Relaxed structures: Ru4Pt2NiAl7

A uniaxial stress strained Ru4Pt2NiAl7 along [110]. Positive strain is tensile. The atoms and the rest of the lattice relaxed, so that the only stress is the imposed one.

Ru4Pt2NiAl7 (P4mm), relaxed in PBEsol (VASP):
{"group": "P4mm", "cell": {"a": 3.016, "c": 20.404}, "sites": [["Al", "1a", 0, 0, 0.0033], ["Al", "1a", 0, 0, 0.1434], ["Al", "1a", 0, 0, 0.2775], ["Al", "1a", 0, 0, 0.4294], ["Al", "1a", 0, 0, 0.5655], ["Al", "1a", 0, 0, 0.7207], ["Al", "1a", 0, 0, 0.8602], ["Ni", "1b", 0.5, 0.5, 0.2153], ["Pt", "1b", 0.5, 0.5, 0.3512], ["Pt", "1b", 0.5, 0.5, 0.6416], ["Ru", "1b", 0.5, 0.5, 0.077], ["Ru", "1b", 0.5, 0.5, 0.4966], ["Ru", "1b", 0.5, 0.5, 0.7867], ["Ru", "1b", 0.5, 0.5, 0.9316]]}

Ru4Pt2NiAl7 (P4mm), -0.8% uniaxial strain along [110], relaxed in r2SCAN (VASP):
{"group": "Cmm2", "cell": {"a": 4.237, "b": 4.278, "c": 20.508}, "sites": [["Al", "2a", 0, 0, 0.14], ["Al", "2a", 0, 0, 0.2792], ["Al", "2a", 0, 0, 0.4347], ["Al", "2a", 0, 0, 0.5705], ["Al", "2a", 0, 0, 0.7227], ["Al", "2a", 0, 0, 0.8566], ["Al", "2a", 0, 0, 0.9964], ["Ni", "2b", 0, 0.5, 0.7847], ["Pt", "2b", 0, 0.5, 0.3585], ["Pt", "2b", 0, 0.5, 0.6489], ["Ru", "2b", 0, 0.5, 0.0683], ["Ru", "2b", 0, 0.5, 0.2134], ["Ru", "2b", 0, 0.5, 0.5035], ["Ru", "2b", 0, 0.5, 0.9226]]}

Ru4Pt2NiAl7 (P4mm), -0.8% uniaxial strain along [110], relaxed in PBEsol (VASP):
{"group": "Cmm2", "cell": {"a": 4.231, "b": 4.271, "c": 20.461}, "sites": [["Al", "2a", 0, 0, 0.1399], ["Al", "2a", 0, 0, 0.2793], ["Al", "2a", 0, 0, 0.4345], ["Al", "2a", 0, 0, 0.5706], ["Al", "2a", 0, 0, 0.7226], ["Al", "2a", 0, 0, 0.8565], ["Al", "2a", 0, 0, 0.9966], ["Ni", "2b", 0, 0.5, 0.7848], ["Pt", "2b", 0, 0.5, 0.3584], ["Pt", "2b", 0, 0.5, 0.6488], ["Ru", "2b", 0, 0.5, 0.0684], ["Ru", "2b", 0, 0.5, 0.2132], ["Ru", "2b", 0, 0.5, 0.5033], ["Ru", "2b", 0, 0.5, 0.923]]}

Ru4Pt2NiAl7 (P4mm), -1.6% uniaxial strain along [110], relaxed in r2SCAN (VASP):
{"group": "Cmm2", "cell": {"a": 4.203, "b": 4.284, "c": 20.563}, "sites": [["Al", "2a", 0, 0, 0.14], ["Al", "2a", 0, 0, 0.2791], ["Al", "2a", 0, 0, 0.4347], ["Al", "2a", 0, 0, 0.5705], ["Al", "2a", 0, 0, 0.7228], ["Al", "2a", 0, 0, 0.8565], ["Al", "2a", 0, 0, 0.9964], ["Ni", "2b", 0, 0.5, 0.7847], ["Pt", "2b", 0, 0.5, 0.3585], ["Pt", "2b", 0, 0.5, 0.6489], ["Ru", "2b", 0, 0.5, 0.0683], ["Ru", "2b", 0, 0.5, 0.2134], ["Ru", "2b", 0, 0.5, 0.5035], ["Ru", "2b", 0, 0.5, 0.9227]]}

Ru4Pt2NiAl7 (P4mm), -1.6% uniaxial strain along [110], relaxed in PBEsol (VASP):
{"group": "Cmm2", "cell": {"a": 4.197, "b": 4.277, "c": 20.522}, "sites": [["Al", "2a", 0, 0, 0.1399], ["Al", "2a", 0, 0, 0.2793], ["Al", "2a", 0, 0, 0.4346], ["Al", "2a", 0, 0, 0.5705], ["Al", "2a", 0, 0, 0.7227], ["Al", "2a", 0, 0, 0.8564], ["Al", "2a", 0, 0, 0.9966], ["Ni", "2b", 0, 0.5, 0.7848], ["Pt", "2b", 0, 0.5, 0.3584], ["Pt", "2b", 0, 0.5, 0.6487], ["Ru", "2b", 0, 0.5, 0.0684], ["Ru", "2b", 0, 0.5, 0.2132], ["Ru", "2b", 0, 0.5, 0.5033], ["Ru", "2b", 0, 0.5, 0.923]]}

Ru4Pt2NiAl7 (P4mm), -2.4% uniaxial strain along [110], relaxed in r2SCAN (VASP):
{"group": "Cmm2", "cell": {"a": 4.169, "b": 4.291, "c": 20.623}, "sites": [["Al", "2a", 0, 0, 0.14], ["Al", "2a", 0, 0, 0.2791], ["Al", "2a", 0, 0, 0.4348], ["Al", "2a", 0, 0, 0.5705], ["Al", "2a", 0, 0, 0.7229], ["Al", "2a", 0, 0, 0.8564], ["Al", "2a", 0, 0, 0.9964], ["Ni", "2b", 0, 0.5, 0.7848], ["Pt", "2b", 0, 0.5, 0.3584], ["Pt", "2b", 0, 0.5, 0.6488], ["Ru", "2b", 0, 0.5, 0.0683], ["Ru", "2b", 0, 0.5, 0.2133], ["Ru", "2b", 0, 0.5, 0.5034], ["Ru", "2b", 0, 0.5, 0.9227]]}

Ru4Pt2NiAl7 (P4mm), -2.4% uniaxial strain along [110], relaxed in PBEsol (VASP):
{"group": "Cmm2", "cell": {"a": 4.163, "b": 4.283, "c": 20.587}, "sites": [["Al", "2a", 0, 0, 0.1399], ["Al", "2a", 0, 0, 0.2793], ["Al", "2a", 0, 0, 0.4347], ["Al", "2a", 0, 0, 0.5705], ["Al", "2a", 0, 0, 0.7228], ["Al", "2a", 0, 0, 0.8563], ["Al", "2a", 0, 0, 0.9966], ["Ni", "2b", 0, 0.5, 0.7849], ["Pt", "2b", 0, 0.5, 0.3583], ["Pt", "2b", 0, 0.5, 0.6487], ["Ru", "2b", 0, 0.5, 0.0684], ["Ru", "2b", 0, 0.5, 0.2132], ["Ru", "2b", 0, 0.5, 0.5033], ["Ru", "2b", 0, 0.5, 0.923]]}

Ru4Pt2NiAl7 (P4mm), -2.4% uniaxial strain along [110], other dimensions held, relaxed in r2SCAN (VASP):
{"group": "Cmm2", "cell": {"a": 4.169, "b": 4.271, "c": 20.456}, "sites": [["Al", "2a", 0, 0, 0.14], ["Al", "2a", 0, 0, 0.2792], ["Al", "2a", 0, 0, 0.4347], ["Al", "2a", 0, 0, 0.5707], ["Al", "2a", 0, 0, 0.723], ["Al", "2a", 0, 0, 0.8563], ["Al", "2a", 0, 0, 0.9963], ["Ni", "2b", 0, 0.5, 0.7849], ["Pt", "2b", 0, 0.5, 0.3584], ["Pt", "2b", 0, 0.5, 0.6489], ["Ru", "2b", 0, 0.5, 0.0683], ["Ru", "2b", 0, 0.5, 0.2133], ["Ru", "2b", 0, 0.5, 0.5035], ["Ru", "2b", 0, 0.5, 0.9227]]}

Ru4Pt2NiAl7 (P4mm), -2.4% uniaxial strain along [110], other dimensions held, relaxed in PBEsol (VASP):
{"group": "Cmm2", "cell": {"a": 4.163, "b": 4.265, "c": 20.404}, "sites": [["Al", "2a", 0, 0, 0.1399], ["Al", "2a", 0, 0, 0.2794], ["Al", "2a", 0, 0, 0.4346], ["Al", "2a", 0, 0, 0.5707], ["Al", "2a", 0, 0, 0.7229], ["Al", "2a", 0, 0, 0.8562], ["Al", "2a", 0, 0, 0.9965], ["Ni", "2b", 0, 0.5, 0.7849], ["Pt", "2b", 0, 0.5, 0.3583], ["Pt", "2b", 0, 0.5, 0.6488], ["Ru", "2b", 0, 0.5, 0.0683], ["Ru", "2b", 0, 0.5, 0.2131], ["Ru", "2b", 0, 0.5, 0.5034], ["Ru", "2b", 0, 0.5, 0.923]]}
